Computed properties of Mo2WIr3AlGe2 (Pm)

This crystal was derived from Ti2WCo3Ge3 (Amm2; itself made from TiCoGe by substitution) by replacing 33.3% of the Ge by Al in an ordered pattern, then replacing Ti by Mo, then replacing Co by Ir.

Structure relaxed by r2SCAN in our DFT code. Also run on that structure: the hybrid HSE06 (our DFT code). Relaxed separately: PBEsol (our DFT code) and the machine-learned potential SevenNet-0.

Computing times, on virtual CPUs of a shared Intel Xeon server
Method | k-points | One run
r2SCAN (our DFT code) | 9×6×6 | 3 min on 2 CPUs
r2SCAN (GPAW) | 9×6×6 | not given
PBEsol (our DFT code) | 9×6×6 | 3.2 min on 1 CPU
r2SCAN+rVV10 (our DFT code) | 9×6×6 | 3.7 min on 1 CPU
HSE06 (our DFT code) | 9×6×6 | 3.7 min on 8 CPUs
HISS (our DFT code) | 9×6×6 | 5 min on 8 CPUs
SevenNet-0 | n/a | under 1 s on 1 CPU
One run is the wall time to compute the 9-atom cell from scratch, at fixed geometry with those k-points, plus any analysis of its bands, orbitals and charges, which differs between methods.

HSE06 tends to make a metal's bands too wide and its moments too large, so a GGA is often nearer to measurement. The density of states is a broadened average over interpolated bands, and can be 20% or more from the value at the Fermi level itself.

{"space_group": "Pm (No. 6)", "abc_angstrom": [6.349, 3.85, 6.352], "angles": [90, 119.98, 90], "sites": [["Mo", "1b", 0.4157, 0.5, 0.9994], ["Mo", "1b", 0.5822, 0.5, 0.5851], ["Ir", "1a", 0.7486, 0, 0.0087], ["Ir", "1a", 0.9994, 0, 0.7347], ["Ir", "1a", 0.251, 0, 0.2613], ["Al", "1a", 0.3406, 0, 0.6738], ["Ge", "1a", 0.6585, 0, 0.332], ["Ge", "1b", 0.9996, 0.5, 0.9915], ["W", "1b", 0.0043, 0.5, 0.4135]]}

At 0 K, SevenNet-0 finds it unstable, with imaginary vibration at the zone centre (down to 36i cm⁻¹).

Method | Formation energy (eV/atom) | Volume per atom (Å³) | Density of states at E_F (states/eV per atom)
r2SCAN | −0.070 | 14.94 | 0.89
HSE06 | n/a | n/a | 0.58
PBEsol | −0.076 | 14.78 | 1.02
SevenNet-0 | −0.268 | 15.52 | n/a

It has no band gap in r2SCAN, and the states at the Fermi level are mainly Mo d and Ir d. It has none in HSE06 or HISS either.